Relaxed structures: Pd2Si

In Pd2Si at 5 GPa, every Pd atom was replaced by Ni or Pt. Each began in the structure of Pd2Si, and the atoms and the lattice relaxed at 5 GPa within its symmetry.

Ni2Si (P-62m), at 5 GPa, relaxed in PBEsol:
{"group": "P-62m", "cell": {"a": 6.356, "c": 2.684}, "sites": [["Ni", "3f", 0, 0.2895, 0], ["Ni", "3g", 0, 0.6258, 0.5], ["Si", "1b", 0, 0, 0.5], ["Si", "2c", "1/3", "2/3", 0]]}

Pt2Si (P-62m), at 5 GPa, relaxed in PBEsol:
{"group": "P-62m", "cell": {"a": 6.456, "c": 3.509}, "sites": [["Pt", "3f", 0, 0.2751, 0], ["Pt", "3g", 0, 0.6159, 0.5], ["Si", "1b", 0, 0, 0.5], ["Si", "2c", "1/3", "2/3", 0]]}
